BaMgAu (P-62m)

The starting structure is a calculated one from the Alexandria database (agm002285511).

How was it computed?
We optimised the atoms and lattice with plane-wave r2SCAN in our DFT code, keeping the symmetry. We then ran the hybrid HSE06 (our DFT code) on the result. For comparison we relaxed it with PBEsol (our DFT code) and the machine-learned potential MACE-MPA-0.

Computing times, on virtual CPUs of a shared AMD EPYC server
Method | k-points | One run
r2SCAN (our DFT code) | 5×5×8 | 89 s on 1 CPU
r2SCAN (VASP) | 5×5×8 | not given
PBEsol (our DFT code) | 5×5×8 | 46 s on 1 CPU
rMS-RPBEl (VASP) | 5×5×8 | not given
HSE06 (our DFT code) | 5×5×8 | 62 s on 8 CPUs
MACE-MPA-0 | n/a | under 1 s on 1 CPU
One run is the wall time to compute the 9-atom cell from scratch, at fixed geometry with those k-points, plus any analysis of its bands, orbitals and charges, which differs between methods.

HSE06 tends to make a metal's bands too wide and its moments too large, so a GGA is often nearer to measurement. The density of states is a broadened average over interpolated bands, and can be 20% or more from the value at the Fermi level itself.

What does the calculation predict?
Formation energy (eV/atom): r2SCAN gives −0.564, PBEsol gives −0.530, MACE-MPA-0 gives −0.533
Volume per atom (Å³): r2SCAN gives 29.59, PBEsol gives 28.05, MACE-MPA-0 gives 30.08
Bulk modulus (GPa): PBEsol gives 38
Density of states at E_F (states/eV per atom): r2SCAN gives 0.73, HSE06 gives 0.66, PBEsol gives 0.76
Shear modulus (GPa): PBEsol gives 12
Debye temperature from elasticity (K): PBEsol gives 144
Highest phonon at Γ (cm⁻¹): PBEsol gives 217, MACE-MPA-0 gives 189

It has no band gap in r2SCAN. It has none in HSE06 either. r2SCAN+D4 in our DFT code has no result, as its dispersion term jumps near this geometry.

What has been measured?
A sample of this composition has been made, with a cell that fits Pnma (Reimann et al., 2023).

What is known of its stability?
At 0 K, PBEsol finds no imaginary vibration at the zone centre, though MACE-MPA-0 finds almost no stiffness against one strain.

Where are the atoms?
data_BaMgAu
_symmetry_space_group_name_H-M 'P-62m'
_symmetry_Int_Tables_number 189
_cell_length_a 8.321
_cell_length_b 8.321
_cell_length_c 4.441
_cell_angle_alpha 90
_cell_angle_beta 90
_cell_angle_gamma 120
loop_
_atom_site_label
_atom_site_fract_x
_atom_site_fract_y
_atom_site_fract_z
Mg1 0 0.781 0.5
Ba1 0 0.4194 0
Au1 0 0 0
Au2 0.3333 0.6667 0.5